Relaxed structures: BaIn4

The outermost plane of In on both faces of a (100) film of BaIn4 was replaced by Li, Mg or Al. The film has 15 atoms in its cell. They relaxed, at the in-plane lattice that an earlier step gave it.

A (100) film of BaIn4, about 7 Å thick, relaxed in PBEsol (VASP):
15
Lattice="4.9455 0 0 0 12.0069 0 0 0 17.9373" pbc="T T F"
In 2.473 1.465 6.34
In 0 3.091 6.28
In 0 8.916 6.28
In 2.473 10.542 6.34
Ba 2.473 6.003 6.603
Ba 0 0 8.969
In 2.473 2.823 8.969
In 0 4.508 8.969
In 0 7.499 8.969
In 2.473 9.184 8.969
Ba 2.473 6.003 11.334
In 2.473 1.465 11.597
In 2.473 10.542 11.597
In 0 3.091 11.657
In 0 8.916 11.657

A (100) film of BaIn4, about 7 Å thick, with Li for the outermost In, relaxed in PBEsol (VASP):
15
Lattice="4.9455 0 0 0 12.0069 0 0 0 18.3858" pbc="T T F"
Li 2.473 1.466 6.521
Li 2.473 10.541 6.521
Ba 2.473 6.003 7.037
Li 0 2.87 7.13
Li 0 9.137 7.13
Ba 0 0 9.193
In 2.473 2.804 9.193
In 0 4.569 9.193
In 0 7.437 9.193
In 2.473 9.203 9.193
Li 0 2.87 11.256
Ba 2.473 6.003 11.349
Li 0 9.137 11.256
Li 2.473 1.466 11.865
Li 2.473 10.541 11.865

A (100) film of BaIn4, about 7 Å thick, with Mg for the outermost In, relaxed in PBEsol (VASP):
15
Lattice="4.9455 0 0 0 12.0069 0 0 0 18.3858" pbc="T T F"
Mg 2.473 1.447 6.545
Mg 2.473 10.56 6.545
Mg 0 3.082 6.784
Mg 0 8.925 6.784
Ba 2.473 6.003 6.886
Ba 0 0 9.193
In 2.473 2.899 9.193
In 0 4.604 9.193
In 0 7.402 9.193
In 2.473 9.108 9.193
Ba 2.473 6.003 11.5
Mg 0 3.082 11.602
Mg 0 8.925 11.602
Mg 2.473 1.447 11.84
Mg 2.473 10.56 11.84

A (100) film of BaIn4, about 7 Å thick, with Al for the outermost In, relaxed in PBEsol (VASP):
15
Lattice="4.9455 0 0 0 12.0069 0 0 0 18.3858" pbc="T T F"
Al 2.473 1.384 6.755
Al 2.473 10.623 6.755
Al 0 2.742 6.873
Ba 2.473 6.003 6.947
Al 0 9.265 6.873
Ba 0 0 9.193
In 2.473 2.745 9.193
In 0 4.473 9.193
In 0 7.534 9.193
In 2.473 9.261 9.193
Ba 2.473 6.003 11.439
Al 0 2.742 11.513
Al 0 9.265 11.513
Al 2.473 1.384 11.631
Al 2.473 10.623 11.631
